InB3As2Sb2 (C2)

This crystal was modelled from InGa3P2Sb2 (C2; itself made from GaP by substitution) by replacing Ga by B, then replacing P by As.

Method
Structure relaxed by r2SCAN in a DFT program. Relaxed separately: the hybrid HSE06 and PBEsol.

Computing times, on virtual CPUs of a shared Intel Xeon server
Method | k-points | One run
r2SCAN | 6×6×6 | 2.6 min on 2 CPUs
PBEsol | 6×6×6 | 3.2 min on 1 CPU
HSE12 | 3×3×3 | 3.1 min on 1 CPU
HSE06 | 3×3×3 | 2.9 min on 1 CPU
One run is the wall time to compute the 8-atom cell from scratch, at fixed geometry with those k-points, plus any analysis of its bands, orbitals and charges, which differs between methods. Semilocal runs correct the energies, forces and stresses of HSE12 and HSE06 for a coarse k-mesh, and a single run's time leaves them out.

Spin-orbit coupling is left out of the properties listed below, though the crystal holds Sb. The HSE06 k-mesh is coarse, which can put its gap about 0.05 eV off.

Structure
The crystal is monoclinic (C2). Its primitive cell in JSON:
{"lattice_angstrom": [[5.8802, -2.6898, -0.0117], [5.8802, 2.6898, -0.0117], [-2.3618, 0.0, 4.846]], "species": ["As", "As", "B", "B", "B", "In", "Sb", "Sb"], "fractional": [[0.6687, 0.6076, 0.4227], [0.3924, 0.3313, 0.5773], [0.0016, 0.4984, 0.2778], [0.5016, 0.9984, 0.7222], [0.7224, 0.2776, 0.5], [0.2823, 0.7177, 0.0], [0.1003, 0.1694, 0.8535], [0.8306, 0.8997, 0.1465]]}

Properties
Property | Method and value
Band gap (eV) | r2SCAN gives 0.23, HSE06 gives 0.63, PBEsol gives 0.06
Formation energy (eV/atom) | r2SCAN gives 0.257, HSE06 gives 0.261, PBEsol gives 0.321
Volume per atom (Å³) | r2SCAN gives 19.14, HSE06 gives 18.92, PBEsol gives 18.78
Bulk modulus (GPa) | PBEsol gives 92

The r2SCAN gap is so narrow that the bands may be crossed or inverted.

Stability
At 0 K, r2SCAN finds no imaginary vibration at the zone centre. In r2SCAN it is unstable against its elements.